Crystal record: La2PtSi3 (Imm2)

This crystal was modelled from La2PdSi3 (Imm2; itself a constructed crystal) by replacing Pd by Pt.

How was it computed?
Structure relaxed by r2SCAN in our DFT code. Also run on that structure: LDA (VASP). Relaxed separately: PBEsol (our DFT code) and the machine-learned potential PET-OMAD-S.

Computing times, on virtual CPUs of a shared AMD EPYC server
Method | k-points | One run
r2SCAN (our DFT code) | 8×8×8 | 75 s on 1 CPU
PBEsol (our DFT code) | 8×8×8 | 46 s on 1 CPU
LDA (VASP) | 8×8×8 | not given
r2SCAN (our DFT code, second run) | 8×8×8 | 62 s on 1 CPU
TM (VASP) | 8×8×8 | not given
HSE06 (our DFT code) | 7×7×7 | 76 s on 4 CPUs
HISS (our DFT code) | 7×7×7 | 74 s on 4 CPUs
PET-OMAD-S | n/a | under 1 s on 1 CPU
One run is the wall time to compute the 6-atom cell from scratch, at fixed geometry with those k-points, plus any analysis of its bands, orbitals and charges, which differs between methods.

The density of states is a broadened average over interpolated bands, and can be 20% or more from the value at the Fermi level itself.

Where are the atoms?
The crystal is orthorhombic (Imm2). Its primitive cell in extended XYZ format, in Å:
6
Lattice="-4.2215 0 0 0 4.3138 0 2.1107 -2.1569 -7.2012" pbc="T T T"
Si -2.111 2.157 -1.154
Si 0 2.157 -4.771
Si 0 2.157 -2.389
Pt 0 0 -5.96
La -2.111 2.157 -7.174
La -2.111 0 -3.543

What is known of its stability?
At 0 K, r2SCAN finds no imaginary vibration at the zone centre.

What does the calculation predict?
Formation energy (eV/atom): r2SCAN gives −1.049, PBEsol gives −1.003, PET-OMAD-S gives −1.001
Volume per atom (Å³): r2SCAN gives 21.86, PBEsol gives 21.16, PET-OMAD-S gives 21.03
Bulk modulus (GPa): PBEsol gives 105, PET-OMAD-S gives 102
Density of states at E_F (states/eV per atom): r2SCAN gives 0.39, PBEsol gives 0.45, LDA gives 0.46
Shear modulus (GPa): PBEsol gives 56, PET-OMAD-S gives 56
Debye temperature from elasticity (K): PBEsol gives 332, PET-OMAD-S gives 333
Highest phonon at Γ (cm⁻¹): r2SCAN gives 393, PBEsol gives 403, PET-OMAD-S gives 411

It has no band gap in r2SCAN. It has none in HSE06 or HISS either.

What has been measured?
A sample of this composition has been made, with a cell that fits P6/mmm (Ramakrishnan et al., 2024).